Relaxed structures: WMoO6

The amount of N in WMoO6 was varied, by putting it in place of one O atom (site 3 of 4) in cells of 32 and 16 atoms. In each cell the atoms and the lattice relaxed.

WMoO6 (Cmm2), relaxed in PBE (SIESTA):
{"group": "Cmm2", "cell": {"a": 10.759, "b": 10.774, "c": 3.959}, "sites": [["Mo", "4d", 0.2285, 0.5, 0.0701], ["O", "4d", 0.2428, 0.5, 0.5087], ["O", "4e", 0, 0.2436, 0.4875], ["O", "8f", 0.1212, 0.3729, 0.006], ["O", "8f", 0.1283, 0.1215, 0.9929], ["W", "4e", 0, 0.2288, 0.936]]}

N substituting for O (site 3 of 4) in WMoO6 (Cmm2), 4.17% N, spin-polarized, relaxed in PBEsol (VASP):
32
Lattice="0.0083 -0.0119 7.7522 5.4161 -5.4242 3.8903 5.3456 5.3419 3.8736" pbc="T T T"
Mo 2.798 -0.224 3.618
O 4.113 -1.396 3.833
O 4.078 -4.071 3.902
O 1.405 -1.365 3.871
O 1.376 1.287 3.851
O 3.991 1.303 3.888
W 5.496 -2.933 4.068
W 5.15 2.734 4.077
O 2.715 -0.064 5.759
O 8.032 0.012 5.799
O 5.464 -2.745 5.856
O 5.359 2.736 5.864
Mo 2.792 -0.24 7.506
Mo 7.865 0.039 7.529
N 1.434 -1.435 7.684
O 4.167 -1.371 7.746
O 6.701 1.358 7.749
O 4.042 -4.033 7.78
O 6.763 -1.374 7.753
O 9.398 -1.347 7.805
O 1.412 1.283 7.775
O 4.058 1.372 7.759
W 5.484 -2.927 7.945
W 5.182 2.764 7.959
O 2.75 -0.104 9.629
O 5.49 -2.781 9.74
O 8.037 0.013 9.676
O 5.34 2.725 9.762
Mo 7.873 0.017 11.406
O 6.767 -1.4 11.617
O 6.661 1.297 11.637
O 9.426 -1.313 11.677

N substituting for O (site 3 of 4) in WMoO6 (Cmm2), 4.17% N, spin-polarized, relaxed in PBE (SIESTA) (doubtful: the cells may differ in a second way, such as a distortion that only some of them made, so their differences needn't come from the stated change):
32
Lattice="0.0056 -0.0111 7.8938 5.401 -5.4052 3.959 5.2837 5.2771 3.943" pbc="T T T"
Mo 2.808 -0.225 3.649
O 1.575 -1.569 3.937
O 4.277 -1.207 3.893
O 1.161 1.07 3.94
O 3.873 -3.852 3.962
O 3.746 1.462 3.958
W 5.474 -2.942 4.19
W 5.105 2.731 4.188
O 2.695 -0.13 5.872
O 7.956 -0.017 5.886
O 5.436 -2.766 5.966
O 5.311 2.693 5.965
Mo 2.841 -0.242 7.623
Mo 7.802 0.003 7.624
O 3.841 -3.818 7.919
O 6.922 -1.594 7.884
O 4.362 -1.181 7.876
O 9.523 -1.191 7.948
O 1.21 1.084 7.928
O 6.433 1.119 7.875
O 3.812 1.532 7.907
W 5.457 -2.933 8.137
W 5.135 2.763 8.153
O 2.724 -0.139 9.789
O 7.97 -0.019 9.836
O 5.458 -2.798 9.917
O 5.291 2.693 9.945
Mo 7.807 -0.006 11.573
O 6.913 -1.6 11.822
O 6.399 1.068 11.815
N 6.883 3.666 11.782
O 9.554 -1.156 11.893
